Relaxed structures: La8Sn5Te

One point defect at a time was put into La8Sn5Te: Sn vacancy (site 2 of 2); La vacancy (site 1 of 2); Sn-on-La antisite (site 1 of 2). The perfect cell has 28 atoms. Its lattice was held, and the atoms relaxed.

La8Sn5Te (I-4), relaxed in r2SCAN:
{"group": "I-4", "cell": {"a": 9.811, "c": 9.81}, "sites": [["La", "8g", 0.071, 0.3181, 0.941], ["La", "8g", 0.0725, 0.1772, 0.3049], ["Sn", "2a", 0, 0, 0], ["Sn", "8g", 0.1266, 0.249, 0.6235], ["Te", "2c", 0, 0.5, 0.25]]}

La8Sn5Te (I-4), relaxed in PBEsol:
{"group": "I-4", "cell": {"a": 9.638, "c": 9.625}, "sites": [["La", "8g", 0.0721, 0.3214, 0.9442], ["La", "8g", 0.0742, 0.1775, 0.3024], ["Sn", "2a", 0, 0, 0], ["Sn", "8g", 0.126, 0.2487, 0.6237], ["Te", "2c", 0, 0.5, 0.25]]}

A neutral Sn vacancy (site 2 of 2) in La8Sn5Te (I-4), 28-atom cell, relaxed in r2SCAN:
27
Lattice="0 0 9.8105 -9.8106 0 0 0 -9.8106 0" pbc="T T T"
Sn -9.763 -0.095 0.002
La -9.166 -6.798 0.481
La -0.706 -3.212 0.581
Sn -2.474 -6.186 1.214
La -4.119 -3.227 1.925
La -5.591 -6.739 1.989
Te -4.936 -0.07 2.429
La -1.771 -9.121 2.981
La -8.128 -0.616 3.019
Sn -8.573 -7.29 3.633
Sn -1.209 -2.462 3.678
La -1.788 -5.617 4.318
La -8.029 -4.137 4.319
Sn -4.938 -4.878 4.899
La -5.614 -7.993 5.523
La -4.232 -1.769 5.478
Sn -2.452 -8.571 6.12
Sn -7.373 -1.206 6.116
La -9.095 -8.04 6.77
La -0.699 -1.737 6.832
Te -9.793 -4.891 7.379
La -3.17 -5.621 7.913
La -6.651 -4.106 7.916
Sn -6.163 -7.263 8.644
Sn -3.688 -2.482 8.618
La -6.61 -0.596 9.2
La -3.085 -9.144 9.253

A neutral Sn vacancy (site 2 of 2) in La8Sn5Te (I-4), 28-atom cell, relaxed in PBEsol:
27
Lattice="0 0 9.6251 -9.6381 0 0 0 -9.6381 0" pbc="T T T"
La -8.995 -6.641 0.437
La -0.662 -3.198 0.544
Sn -2.437 -6.063 1.19
La -4.059 -3.17 1.905
La -5.51 -6.611 1.981
Te -4.851 -0.063 2.397
La -1.737 -8.933 2.901
La -7.987 -0.635 2.94
Sn -8.436 -7.171 3.558
Sn -1.211 -2.406 3.595
La -1.738 -5.519 4.269
La -7.923 -4.054 4.253
Sn -4.862 -4.8 4.833
La -5.524 -7.902 5.381
La -4.144 -1.716 5.352
Sn -2.402 -8.424 6.005
Sn -7.249 -1.194 6.006
La -8.916 -7.906 6.672
La -0.715 -1.714 6.717
Te -9.615 -4.81 7.201
La -3.103 -5.53 7.731
La -6.54 -4.012 7.786
Sn -6.037 -7.132 8.478
Sn -3.594 -2.438 8.461
La -3.071 -8.964 9.108
La -6.455 -0.596 9.054
Sn -9.588 -0.091 9.619

A neutral La vacancy (site 1 of 2) in La8Sn5Te (I-4), 28-atom cell, relaxed in r2SCAN:
27
Lattice="0 0 9.8105 -9.8106 0 0 0 -9.8106 0" pbc="T T T"
La -9.096 -6.683 0.588
La -0.657 -3.113 0.606
Sn -7.324 -3.639 1.239
Sn -2.429 -6.034 1.335
La -5.587 -6.649 1.884
La -4.179 -3.177 1.918
Te -5.008 -0.014 2.533
La -1.857 -9.136 2.64
La -8.148 -0.672 2.982
Sn -8.593 -7.331 3.682
Sn -1.255 -2.409 3.721
La -8.056 -4.183 4.341
La -1.836 -5.607 4.427
Sn -4.956 -4.926 4.899
La -5.608 -8.027 5.484
La -4.235 -1.832 5.493
Sn -2.431 -8.606 5.936
Sn -7.386 -1.23 6.133
La -9.102 -8.065 6.782
La -0.823 -1.61 6.915
Te -0.024 -4.882 7.379
La -6.611 -4.136 7.931
La -3.133 -5.985 8.043
Sn -6.26 -7.244 8.57
Sn -3.611 -2.646 8.576
La -6.368 -0.583 9.177
Sn -9.624 -0.012 9.778

A neutral La vacancy (site 1 of 2) in La8Sn5Te (I-4), 28-atom cell, relaxed in PBEsol:
27
Lattice="0 0 9.6251 -9.6381 0 0 0 -9.6381 0" pbc="T T T"
La -8.924 -6.525 0.551
La -0.653 -3.093 0.568
Sn -7.191 -3.559 1.218
Sn -2.393 -5.927 1.31
La -5.509 -6.527 1.873
La -4.094 -3.11 1.919
Te -4.924 -0.007 2.488
La -1.826 -8.975 2.56
La -8.01 -0.675 2.92
Sn -8.472 -7.203 3.611
Sn -1.233 -2.371 3.651
La -7.947 -4.098 4.29
La -1.782 -5.514 4.38
Sn -4.87 -4.844 4.829
La -5.53 -7.919 5.349
La -4.157 -1.776 5.344
Sn -2.387 -8.475 5.829
Sn -7.261 -1.207 6.021
La -8.92 -7.921 6.677
La -0.803 -1.604 6.796
Te -0.019 -4.796 7.242
La -6.508 -4.048 7.759
La -3.067 -5.869 7.857
Sn -6.134 -7.118 8.408
Sn -3.547 -2.592 8.417
La -6.222 -0.591 9.031
Sn -9.453 -0.008 9.58

A neutral Sn-on-La antisite (site 1 of 2) in La8Sn5Te (I-4), 28-atom cell, relaxed in r2SCAN:
28
Lattice="0 0 9.8105 -9.8106 0 0 0 -9.8106 0" pbc="T T T"
La -9.124 -6.591 0.629
La -0.694 -3.062 0.555
Sn -7.349 -3.594 1.234
Sn -2.446 -5.947 1.384
La -5.614 -6.626 1.905
La -4.217 -3.147 2.012
Te -5.061 -9.798 2.626
La -1.929 -9.104 2.583
La -8.177 -0.665 3.007
Sn -8.634 -7.332 3.711
Sn -1.276 -2.389 3.665
La -8.046 -4.188 4.333
La -1.826 -5.597 4.466
Sn -4.945 -4.908 4.944
La -5.697 -7.998 5.513
La -4.209 -1.796 5.535
Sn -2.464 -8.639 5.974
Sn -7.351 -1.21 6.161
La -0.654 -1.803 6.736
La -9.15 -8.072 6.837
Te -0.049 -4.921 7.392
La -6.645 -4.098 7.929
La -3.184 -6.023 8.107
Sn -6.351 -7.199 8.589
Sn -3.597 -2.606 8.613
Sn -2.684 -9.539 8.829
La -6.328 -0.526 9.225
Sn -9.647 -9.783 9.759

A neutral Sn-on-La antisite (site 1 of 2) in La8Sn5Te (I-4), 28-atom cell, relaxed in PBEsol:
28
Lattice="0 0 9.6251 -9.6381 0 0 0 -9.6381 0" pbc="T T T"
La -0.682 -3.04 0.514
La -8.959 -6.452 0.591
Sn -7.214 -3.53 1.215
Sn -2.41 -5.846 1.341
La -5.532 -6.512 1.894
La -4.138 -3.084 2.008
La -1.884 -8.945 2.538
Te -4.964 -9.626 2.579
La -8.028 -0.67 2.939
Sn -8.497 -7.21 3.635
Sn -1.244 -2.356 3.59
La -7.935 -4.107 4.286
La -1.771 -5.505 4.396
Sn -4.854 -4.827 4.868
La -5.609 -7.885 5.389
La -4.127 -1.744 5.409
Sn -2.408 -8.479 5.832
Sn -7.226 -1.191 6.047
La -0.665 -1.77 6.633
La -8.974 -7.929 6.722
Te -0.036 -4.838 7.249
La -6.54 -4.019 7.765
La -3.119 -5.87 7.899
Sn -6.217 -7.084 8.431
Sn -3.545 -2.568 8.452
Sn -2.682 -9.314 8.685
La -6.21 -0.546 9.083
Sn -9.462 -9.624 9.574
